Hf5Pd (P4/mmm)

This crystal was modelled from Ti5Pd (P4/mmm) by replacing Ti by Hf.

How was it computed?
We optimised the atoms and lattice with plane-wave PBEsol in our DFT code, keeping the symmetry. For comparison we relaxed it with the hybrid HSE06 (our DFT code), r2SCAN-L (VASP) and r2SCAN (our DFT code).

Computing times, on virtual CPUs of a shared AMD EPYC server
Method | k-points | One run
PBEsol (our DFT code) | 14×14×4 | 64 s on 1 CPU
r2SCAN-L (VASP) | 14×14×4 | not given
r2SCAN (our DFT code) | 14×14×4 | 52 s on 1 CPU
HSE06 (our DFT code) | 11×11×3 | 53 s on 8 CPUs
PBEsol+DMFT (w2dynamics) | 12×12×4 | not given
One run is the wall time to compute the 6-atom cell from scratch, at fixed geometry with those k-points, plus any analysis of its bands, orbitals and charges, which differs between methods. DMFT's k-points and times are for primitive cells, which can have fewer atoms, and one run covers its bands and all the iterations of its loop.

HSE06 tends to make a metal's bands too wide and its moments too large, so a GGA is often nearer to measurement. r2SCAN-L is an orbital-free form of r2SCAN, which takes the density's Laplacian in place of the kinetic energy density. The density of states is a broadened average over interpolated bands, and can be 20% or more from the value at the Fermi level itself.

What does the calculation predict?
Formation energy (eV/atom): PBEsol gives −0.220, HSE06 gives −0.221, r2SCAN-L gives −0.195, r2SCAN gives −0.208
Volume per atom (Å³): PBEsol gives 20.21, HSE06 gives 21.25, r2SCAN-L gives 20.92, r2SCAN gives 20.89
Bulk modulus (GPa): PBEsol gives 123, HSE06 gives 116, r2SCAN gives 118
Density of states at E_F (states/eV per atom): PBEsol gives 1.04, HSE06 gives 0.72, r2SCAN-L gives 1.04, r2SCAN gives 0.98
Shear modulus (GPa): PBEsol gives 48, HSE06 gives 60, r2SCAN gives 51
Debye temperature from elasticity (K): PBEsol gives 230, HSE06 gives 257, r2SCAN gives 236

It has no band gap in PBEsol, and the states at the Fermi level are mainly Hf d. It has none in HSE06 either. The machine-learned potential MACE-MPA-0 has no result, as it relaxes the parent to another structure. Dynamical mean-field theory (PBEsol+DMFT in w2dynamics; U = 5.1 eV and J = 0.7 eV on Pd d) describes the paramagnet at 600 K. Such results depend on U and J. The paramagnet is a Fermi liquid. It has a mass enhancement of 1.0 and no large unscreened d moment.

What is known of its stability?
At 0 K, PBEsol finds no imaginary vibration at the zone centre.

Where are the atoms?
The crystal is tetragonal (P4/mmm). Its primitive cell in POSCAR format:
Hf5Pd
1.0
3.1611 0 0
0 3.1611 0
0 0 12.1336
Hf Pd
5 1
Direct
0 0 0
0 0 0.3538
0 0 0.6462
0.5 0.5 0.181
0.5 0.5 0.819
0.5 0.5 0.5